Relaxed structures: InGa3Al3Sb7

One point defect at a time was put into InGa3Al3Sb7: Ga vacancy (site 2 of 3); Al-on-Sb antisite (site 1 of 7); Sb vacancy (site 5 of 7). The perfect cell has 28 atoms. Its lattice was held, and the atoms relaxed.

InGa3Al3Sb7 (P1), relaxed in r2SCAN:
28
Lattice="-1.2275 4.3939 6.0783 1.2275 4.3939 -6.0783 -15.6941 -2.197 -0.0088" pbc="T T T"
Al -14.385 2.197 -6.068
Al -5.934 2.197 -4.354
Sb -10.488 4.394 -3.737
Al -1.466 2.197 -3.447
Sb -6.295 4.393 -2.883
Ga -12.905 4.394 -2.618
Sb -1.713 4.394 -1.954
Ga -8.705 4.394 -1.764
Sb -13.184 2.197 -1.114
In -4.319 0.001 -0.87
In -4.319 4.395 -0.87
Sb -8.958 2.197 -0.264
Sb -8.958 6.591 -0.264
Al -15.613 2.197 0.011
Ga -11.381 2.197 0.848
Sb -4.651 2.198 0.819
Ga -11.381 6.591 0.848
Sb -4.651 6.591 0.819
Sb -15.952 0 1.505
Sb -15.952 4.394 1.505
Al -7.161 2.197 1.724
Sb -11.716 4.394 2.341
Al -2.694 2.197 2.631
Sb -7.523 4.393 3.195
Ga -14.133 4.394 3.46
Sb -2.941 4.394 4.124
Ga -9.932 4.394 4.314
Sb -14.411 2.197 4.964

InGa3Al3Sb7 (P1), relaxed in PBEsol:
28
Lattice="-1.2221 4.3797 6.0516 1.2221 4.3797 -6.0516 -15.635 -2.1898 -0.0107" pbc="T T T"
Al -14.33 2.19 -6.042
Al -5.912 2.189 -4.336
Sb -10.449 4.379 -3.724
Al -1.461 2.19 -3.433
Sb -6.273 4.379 -2.869
Ga -12.856 4.38 -2.606
Sb -1.71 4.38 -1.945
Ga -8.675 4.38 -1.756
Sb -13.131 2.19 -1.112
In -4.303 0.001 -0.869
In -4.303 4.381 -0.869
Sb -8.926 2.19 -0.266
Sb -8.926 6.569 -0.266
Al -15.552 2.19 0.01
Ga -11.337 2.19 0.845
Sb -4.633 2.191 0.811
Ga -11.337 6.569 0.845
Sb -4.633 6.57 0.811
Sb -15.889 0 1.498
Sb -15.889 4.379 1.498
Al -7.134 2.189 1.715
Sb -11.672 4.379 2.328
Al -2.683 2.19 2.619
Sb -7.495 4.379 3.182
Ga -14.078 4.38 3.445
Sb -2.932 4.38 4.106
Ga -9.897 4.38 4.296
Sb -14.353 2.19 4.939

A neutral Ga vacancy (site 2 of 3) in InGa3Al3Sb7 (P1), 28-atom cell, relaxed in r2SCAN:
27
Lattice="-1.2275 4.3939 6.0783 1.2275 4.3939 -6.0783 -15.6941 -2.197 -0.0088" pbc="T T T"
Al -14.18 2.248 -6.012
Sb -10.524 4.264 -3.903
Al -1.48 2.207 -3.465
Sb -6.368 4.364 -2.897
Ga -12.786 0.038 -2.619
Ga -12.799 4.51 -2.559
Sb -1.72 4.406 -1.947
Ga -8.824 4.344 -1.837
Sb -13.146 2.253 -1.135
In -4.352 4.382 -0.899
Sb -8.997 2.143 -0.304
Sb -9.381 6.483 -0.257
Al -15.576 2.228 0.005
Sb -4.65 2.19 0.835
Sb -4.755 6.57 0.828
Ga -11.4 2.198 0.894
Sb -15.906 4.421 1.529
Sb -15.887 0.061 1.562
Al -7.199 2.168 1.692
Al -7.366 6.536 1.67
Sb -11.641 4.524 2.203
Al -2.662 2.219 2.64
Sb -7.563 4.335 3.232
Sb -2.83 4.417 4.18
Ga -10.034 4.285 4.317
Sb -14.037 2.302 5.169
In -5.502 4.377 5.205

A neutral Ga vacancy (site 2 of 3) in InGa3Al3Sb7 (P1), 28-atom cell, relaxed in PBEsol:
27
Lattice="-1.2221 4.3797 6.0516 1.2221 4.3797 -6.0516 -15.635 -2.1898 -0.0107" pbc="T T T"
Al -14.083 2.206 -5.966
Sb -10.431 4.185 -3.952
Sb -6.377 4.393 -2.865
Ga -12.689 4.441 -2.566
Sb -1.716 4.381 -1.935
Ga -8.838 4.392 -1.814
Sb -13.068 2.207 -1.133
In -4.342 4.383 -0.899
Sb -8.988 2.176 -0.313
Sb -9.461 6.538 -0.25
Al -15.497 2.199 -0.002
Sb -4.629 2.192 0.83
Sb -4.774 6.561 0.831
Ga -11.365 2.188 0.935
Sb -15.828 4.371 1.546
Sb -15.793 0.037 1.56
Al -7.182 2.185 1.668
Al -7.394 6.548 1.675
Sb -11.618 4.569 2.11
Al -2.634 2.2 2.623
Al -2.705 6.566 2.596
Sb -7.556 4.341 3.224
Ga -13.925 4.362 3.467
Sb -2.797 4.388 4.176
Ga -10.044 4.326 4.261
Sb -13.89 2.219 5.181
In -5.474 4.369 5.175

A neutral Al-on-Sb antisite (site 1 of 7) in InGa3Al3Sb7 (P1), 28-atom cell, relaxed in r2SCAN:
28
Lattice="-1.2275 4.3939 6.0783 1.2275 4.3939 -6.0783 -15.6941 -2.197 -0.0088" pbc="T T T"
Al -14.369 2.229 -6.057
Ga -10.152 2.204 -5.226
Al -5.922 2.197 -4.358
Sb -10.486 4.39 -3.703
Al -1.461 2.2 -3.428
Sb -6.277 4.392 -2.875
Ga -12.987 4.389 -2.763
Ga -12.903 -0.003 -2.583
Sb -1.688 4.413 -1.954
Ga -8.687 4.392 -1.762
Sb -13.186 2.215 -1.113
In -4.304 0.01 -0.873
In -4.294 4.39 -0.874
Sb -8.981 2.195 -0.265
Sb -8.954 6.59 -0.259
Al -15.607 2.165 0.022
Sb -4.689 2.201 0.833
Sb -4.636 6.592 0.819
Ga -11.399 2.184 0.854
Sb -15.941 4.394 1.527
Al -15.975 -0.004 1.561
Al -7.196 2.197 1.718
Sb -11.721 4.392 2.342
Al -2.666 2.207 2.547
Sb -7.52 4.397 3.202
Sb -2.922 4.386 4.132
Ga -9.937 4.393 4.311
Sb -14.402 2.17 4.964

A neutral Al-on-Sb antisite (site 1 of 7) in InGa3Al3Sb7 (P1), 28-atom cell, relaxed in PBEsol:
28
Lattice="-1.2221 4.3797 6.0516 1.2221 4.3797 -6.0516 -15.635 -2.1898 -0.0107" pbc="T T T"
Al -14.311 2.227 -6.025
Ga -10.115 2.198 -5.203
Al -5.898 2.19 -4.342
Sb -10.45 4.375 -3.687
Al -1.453 2.194 -3.409
Sb -6.253 4.377 -2.859
Ga -12.943 4.374 -2.751
Ga -12.857 -0.003 -2.569
Sb -1.68 4.405 -1.945
Ga -8.656 4.378 -1.755
Sb -13.136 2.211 -1.113
In -4.286 0.012 -0.871
In -4.274 4.376 -0.873
Sb -8.953 2.188 -0.267
Sb -8.922 6.569 -0.26
Al -15.547 2.151 0.029
Sb -4.674 2.195 0.827
Sb -4.614 6.571 0.812
Ga -11.36 2.176 0.851
Al -15.914 -0.005 1.542
Sb -15.877 4.379 1.517
Al -7.174 2.191 1.709
Sb -11.68 4.378 2.327
Al -2.653 2.202 2.532
Sb -7.492 4.383 3.192
Sb -2.909 4.367 4.116
Ga -9.903 4.378 4.291
Sb -14.344 2.158 4.937

A neutral Sb vacancy (site 5 of 7) in InGa3Al3Sb7 (P1), 28-atom cell, spin-polarized, relaxed in r2SCAN:
27
Lattice="-1.2275 4.3939 6.0783 1.2275 4.3939 -6.0783 -15.6941 -2.197 -0.0088" pbc="T T T"
Ga -10.081 2.264 -5.127
Al -5.673 2.355 -4.112
Sb -10.279 4.461 -3.567
Ga -12.919 -0.004 -2.602
Ga -12.811 4.415 -2.566
Sb -2.034 4.329 -2.043
Ga -8.679 0.006 -1.688
In -5.088 4.082 -1.611
Ga -8.263 4.543 -1.595
Sb -13.264 2.199 -1.1
Sb -8.993 2.245 -0.257
Al -0.102 4.362 -0.071
Al -15.596 6.575 0.03
Sb -8.8 6.73 -0.006
Sb -4.658 6.225 0.615
Sb -4.624 2.213 0.682
Ga -11.445 2.22 0.899
Sb -15.921 -0.005 1.531
Al -7.08 2.52 1.54
Sb -15.973 4.355 1.494
Sb -11.698 4.425 2.403
Al -2.761 6.525 2.536
Al -2.711 2.168 2.628
Sb -7.482 4.452 3.291
Sb -2.932 4.37 4.129
Sb -14.35 2.218 5.038
In -5.511 4.22 5.316

A neutral Sb vacancy (site 5 of 7) in InGa3Al3Sb7 (P1), 28-atom cell, spin-polarized, relaxed in PBEsol:
27
Lattice="-1.2221 4.3797 6.0516 1.2221 4.3797 -6.0516 -15.635 -2.1898 -0.0107" pbc="T T T"
Al -14.315 2.178 -6.023
Ga -10.032 2.257 -5.098
Al -5.624 2.364 -4.093
Sb -10.205 4.444 -3.532
Ga -12.869 -0.001 -2.59
Ga -12.743 4.406 -2.554
Sb -2.092 4.328 -2.034
Ga -8.638 -0.001 -1.677
In -5.151 4.06 -1.663
Ga -8.177 4.532 -1.571
Sb -13.226 2.195 -1.096
Sb -8.958 2.235 -0.261
Al -0.131 4.357 -0.085
Sb -8.75 6.703 0.005
Sb -4.597 2.237 0.643
Sb -4.629 6.15 0.587
Ga -11.403 2.208 0.895
Sb -15.852 0.004 1.526
Sb -15.919 4.344 1.494
Al -7.052 2.47 1.562
Sb -11.648 4.408 2.394
Al -2.769 6.517 2.52
Al -2.704 2.172 2.61
Sb -7.444 4.443 3.276
Sb -2.931 4.367 4.115
Sb -14.286 2.213 5.022
In -5.495 4.193 5.31
